Relaxed structures: Sn2CSi

In Sn2CSi, one Sn atom in 16 was replaced by Ga or Bi. All runs used one cell of 32 atoms, in which the atoms and the lattice relaxed.

Sn2CSi (P-4m2), relaxed in LDA (CP2K):
{"group": "P-4m2", "cell": {"a": 3.831, "c": 5.503}, "sites": [["C", "1a", 0, 0, 0], ["Si", "1c", 0.5, 0.5, 0.5], ["Sn", "2g", 0, 0.5, 0.2131]]}

Ga substituting for Sn in Sn2CSi (P-4m2), 1 in 16, relaxed in r2SCAN (VASP):
{"group": "Fmm2", "cell": {"a": 15.396, "b": 15.507, "c": 11.245}, "sites": [["C", "8c", 0, 0.1197, 0.8794], ["C", "8c", 0, 0.1262, 0.3756], ["C", "16e", 0.2496, 0.1242, 0.8753], ["Ga", "4a", 0, 0, 0.9717], ["Si", "8d", 0.1138, 0, 0.1198], ["Si", "8d", 0.1262, 0, 0.6256], ["Si", "16e", 0.1251, 0.2497, 0.6266], ["Sn", "4a", 0, 0, 0.4801], ["Sn", "8b", 0.25, 0.25, 0.4808], ["Sn", "8c", 0, 0.247, 0.9813], ["Sn", "8d", 0.2462, 0, 0.9829], ["Sn", "16e", 0.1235, 0.1243, 0.7703], ["Sn", "16e", 0.1249, 0.1233, 0.2671]]}

Ga substituting for Sn in Sn2CSi (P-4m2), 1 in 16, relaxed in PBEsol (VASP):
{"group": "Fmm2", "cell": {"a": 15.276, "b": 15.446, "c": 11.24}, "sites": [["C", "8c", 0, 0.1197, 0.8789], ["C", "8c", 0, 0.1266, 0.3763], ["C", "16e", 0.2495, 0.124, 0.8756], ["Ga", "4a", 0, 0, 0.9673], ["Si", "8d", 0.1114, 0, 0.1204], ["Si", "8d", 0.1265, 0, 0.6256], ["Si", "16e", 0.1253, 0.2499, 0.1271], ["Sn", "4a", 0, 0, 0.4793], ["Sn", "8b", 0.25, 0.25, 0.4796], ["Sn", "8c", 0, 0.2467, 0.9807], ["Sn", "8d", 0.2451, 0, 0.9829], ["Sn", "16e", 0.1237, 0.1244, 0.7703], ["Sn", "16e", 0.125, 0.123, 0.2682]]}

Ga substituting for Sn in Sn2CSi (P-4m2), 1 in 16, relaxed in LDA (CP2K):
{"group": "Fmm2", "cell": {"a": 15.09, "b": 15.24, "c": 11.072}, "sites": [["C", "8c", 0, 0.1205, 0.8782], ["C", "8c", 0, 0.1262, 0.3763], ["C", "16e", 0.2495, 0.1242, 0.8756], ["Ga", "4a", 0, 0, 0.9683], ["Si", "8d", 0.1127, 0, 0.1209], ["Si", "8d", 0.1266, 0, 0.6259], ["Si", "16e", 0.1252, 0.2498, 0.1268], ["Sn", "4a", 0, 0, 0.4806], ["Sn", "8b", 0.25, 0.25, 0.4808], ["Sn", "8c", 0, 0.2472, 0.9815], ["Sn", "8d", 0.2455, 0, 0.9831], ["Sn", "16e", 0.1239, 0.1246, 0.7695], ["Sn", "16e", 0.1249, 0.1232, 0.2676]]}

Bi substituting for Sn in Sn2CSi (P-4m2), 1 in 16, relaxed in r2SCAN (VASP):
{"group": "Fmm2", "cell": {"a": 15.589, "b": 15.834, "c": 11.202}, "sites": [["Bi", "4a", 0, 0, 0.9779], ["C", "8c", 0, 0.1225, 0.376], ["C", "8c", 0, 0.1356, 0.8705], ["C", "16e", 0.2494, 0.1251, 0.3755], ["Si", "8d", 0.1247, 0, 0.628], ["Si", "8d", 0.1281, 0, 0.1292], ["Si", "16e", 0.1253, 0.2492, 0.1249], ["Sn", "4a", 0, 0, 0.4822], ["Sn", "8b", 0.25, 0.25, 0.4807], ["Sn", "8c", 0, 0.2453, 0.4814], ["Sn", "8d", 0.2489, 0, 0.4805], ["Sn", "16e", 0.1243, 0.1255, 0.2692], ["Sn", "16e", 0.1264, 0.1268, 0.7671]]}

Bi substituting for Sn in Sn2CSi (P-4m2), 1 in 16, relaxed in PBEsol (VASP):
{"group": "Fmm2", "cell": {"a": 15.486, "b": 15.782, "c": 11.174}, "sites": [["Bi", "4a", 0, 0, 0.9758], ["C", "8c", 0, 0.1221, 0.3761], ["C", "8c", 0, 0.1363, 0.8708], ["C", "16e", 0.2493, 0.1251, 0.3756], ["Si", "8d", 0.1247, 0, 0.6287], ["Si", "8d", 0.128, 0, 0.1289], ["Si", "16e", 0.1253, 0.2491, 0.1252], ["Sn", "4a", 0, 0, 0.4816], ["Sn", "8b", 0.25, 0.25, 0.4796], ["Sn", "8c", 0, 0.2449, 0.4803], ["Sn", "8d", 0.2488, 0, 0.4798], ["Sn", "16e", 0.1242, 0.1253, 0.2697], ["Sn", "16e", 0.1262, 0.127, 0.768]]}

Bi substituting for Sn in Sn2CSi (P-4m2), 1 in 16, relaxed in LDA (CP2K):
{"group": "Fmm2", "cell": {"a": 15.3, "b": 15.562, "c": 11.0}, "sites": [["Bi", "4a", 0, 0, 0.9772], ["C", "8c", 0, 0.1222, 0.3761], ["C", "8c", 0, 0.1374, 0.8698], ["C", "16e", 0.2495, 0.1251, 0.3755], ["Si", "8d", 0.1245, 0, 0.6285], ["Si", "8d", 0.1285, 0, 0.1294], ["Si", "16e", 0.1253, 0.2492, 0.1249], ["Sn", "4a", 0, 0, 0.4821], ["Sn", "8b", 0.25, 0.25, 0.4807], ["Sn", "8c", 0, 0.2448, 0.4814], ["Sn", "8d", 0.2488, 0, 0.4807], ["Sn", "16e", 0.1243, 0.1255, 0.2692], ["Sn", "16e", 0.1262, 0.1271, 0.7672]]}
